Relaxed structures: Hf3ZrO8

One point defect at a time was put into Hf3ZrO8: O vacancy (site 1 of 6); O vacancy (site 3 of 6); Hf vacancy (site 1 of 2). The perfect cell has 24 atoms. Its lattice was held, and the atoms relaxed.

A neutral O vacancy (site 1 of 6) in Hf3ZrO8 (Pmm2), 24-atom cell, relaxed in r2SCAN:
23
Lattice="-3.5833 0 -5.2089 3.5833 0 -5.2089 0 -7.1649 0" pbc="T T T"
Zr 0 -7.142 -10.414
O 0 -1.802 -9.414
O 0 -5.359 -9.333
Hf -1.722 -5.372 -7.772
Hf 1.722 -5.372 -7.772
O 0 -1.806 -6.788
O -1.785 -7.092 -6.252
O 1.785 -7.092 -6.252
O -1.76 -3.677 -6.23
O 1.76 -3.677 -6.23
Zr 0 -7.148 -5.21
Hf 0 -3.562 -5.19
O 0 -5.363 -4.289
O 0 -1.789 -4.155
O -1.802 -3.578 -3.621
O 1.802 -3.578 -3.621
O -1.812 0 -3.621
O 1.812 0 -3.621
Hf -1.798 -1.791 -2.629
Hf 1.798 -1.791 -2.629
O 0 -5.352 -1.604
O 0 -1.832 -1.572
Hf 0 -3.605 -0.024

A neutral O vacancy (site 1 of 6) in Hf3ZrO8 (Pmm2), 24-atom cell, relaxed in PBEsol:
23
Lattice="-3.5717 0 -5.1687 3.5717 0 -5.1687 0 -7.1423 0" pbc="T T T"
Zr 0 -7.12 -10.336
O 0 -1.792 -9.317
O 0 -5.347 -9.242
Hf -1.718 -5.357 -7.716
Hf 1.718 -5.357 -7.716
O 0 -1.798 -6.712
O -1.777 -7.069 -6.218
O 1.777 -7.069 -6.218
O -1.756 -3.661 -6.202
O 1.756 -3.661 -6.202
Zr 0 -7.129 -5.167
Hf 0 -3.551 -5.153
O 0 -5.346 -4.237
O 0 -1.785 -4.102
O -1.801 -3.567 -3.613
O 1.801 -3.567 -3.613
O -1.803 -0.002 -3.613
O 1.803 -0.002 -3.613
Hf -1.793 -1.786 -2.606
Hf 1.793 -1.786 -2.606
O 0 -5.338 -1.574
O 0 -1.819 -1.536
Hf 0 -3.592 -0.018

A neutral O vacancy (site 3 of 6) in Hf3ZrO8 (Pmm2), 24-atom cell, relaxed in r2SCAN:
23
Lattice="-3.5833 0 -5.2089 3.5833 0 -5.2089 0 -7.1649 0" pbc="T T T"
O 0.074 -5.389 -9.386
O 0.074 -1.776 -9.386
Hf -1.792 -5.369 -7.788
Hf -1.792 -1.796 -7.788
O -0.004 -5.358 -6.796
O -0.004 -1.807 -6.796
O 1.792 0 -6.331
O -1.792 -3.582 -6.229
O 1.792 -3.582 -6.162
O -1.792 0 -6.203
Hf -3.575 -3.582 -5.203
Hf -0.009 -3.582 -5.203
Zr 0.009 0 -5.22
Zr 3.575 0 -5.22
O -0.074 -5.389 -4.177
O -0.074 -1.776 -4.177
O -1.792 -3.582 -3.597
O 1.792 -3.582 -3.608
O 1.792 0 -3.638
Hf -1.792 -5.421 -2.644
Hf -1.792 -1.744 -2.644
O 0.004 -5.358 -1.587
O 0.004 -1.807 -1.587

A neutral O vacancy (site 3 of 6) in Hf3ZrO8 (Pmm2), 24-atom cell, relaxed in PBEsol:
23
Lattice="-3.5717 0 -5.1687 3.5717 0 -5.1687 0 -7.1423 0" pbc="T T T"
O 0.073 -5.374 -9.297
O 0.073 -1.769 -9.297
Hf -1.786 -5.353 -7.729
Hf -1.786 -1.789 -7.729
O -0.005 -5.342 -6.724
O -0.005 -1.8 -6.724
O 1.786 0 -6.301
O -1.786 -3.571 -6.203
O -1.786 0 -6.167
O 1.786 -3.571 -6.144
Hf -3.563 -3.571 -5.165
Hf -0.009 -3.571 -5.165
Zr 0.009 0 -5.179
Zr 3.563 0 -5.179
O -0.073 -5.374 -4.128
O -0.073 -1.769 -4.128
O -1.786 -3.571 -3.591
O 1.786 -3.571 -3.603
O 1.786 0 -3.63
Hf -1.786 -5.403 -2.621
Hf -1.786 -1.74 -2.621
O 0.005 -5.342 -1.555
O 0.005 -1.8 -1.555

A neutral Hf vacancy (site 1 of 2) in Hf3ZrO8 (Pmm2), 24-atom cell, spin-polarized, relaxed in r2SCAN:
23
Lattice="-3.5833 0 -5.2089 3.5833 0 -5.2089 0 -7.1649 0" pbc="T T T"
O -0.227 -5.371 -9.436
O 0.189 -1.79 -9.358
Hf -1.792 -1.768 -7.804
Hf 1.792 -1.809 -7.683
O -0.015 -5.319 -6.74
O -0.105 -1.837 -6.742
O -1.792 -7.026 -6.283
O -1.792 -3.832 -6.224
O 1.792 -3.34 -6.178
O 1.792 -0.211 -6.234
Zr 0.013 -7.141 -5.219
Zr 3.57 -7.141 -5.219
Hf 0.027 -3.588 -5.198
Hf 3.557 -3.588 -5.198
O 0.227 -5.371 -4.227
O -0.189 -1.79 -4.149
O -1.792 -3.578 -3.693
O 1.792 -0.092 -3.67
O -1.792 -0.011 -3.71
O 1.792 -3.481 -3.642
Hf 1.792 -5.371 -2.738
O 0.015 -5.319 -1.531
O 0.105 -1.837 -1.533

A neutral Hf vacancy (site 1 of 2) in Hf3ZrO8 (Pmm2), 24-atom cell, spin-polarized, relaxed in PBEsol:
23
Lattice="-3.5717 0 -5.1687 3.5717 0 -5.1687 0 -7.1423 0" pbc="T T T"
O 0.098 -1.793 -9.277
O -0.161 -5.359 -9.247
Hf 1.786 -1.791 -7.673
O -0.07 -1.796 -6.694
O -0.08 -5.325 -6.558
O -1.786 -7.081 -6.29
O -1.786 -3.623 -6.249
O 1.786 -3.394 -6.193
O 1.786 -0.16 -6.226
Zr 0.009 -7.091 -5.181
Hf 0.014 -3.626 -5.167
Hf 3.558 -3.626 -5.167
O 0.161 -5.359 -4.079
O -0.098 -1.793 -4.109
O -1.786 -3.521 -3.754
O -1.786 -0.069 -3.768
O 1.786 -3.512 -3.659
O 1.786 -0.069 -3.675
Hf 1.786 -5.372 -2.643
Hf 1.786 -1.785 -2.592
O 0.07 -1.796 -1.525
O 0.08 -5.325 -1.389
Zr -0.009 -7.091 -0.012
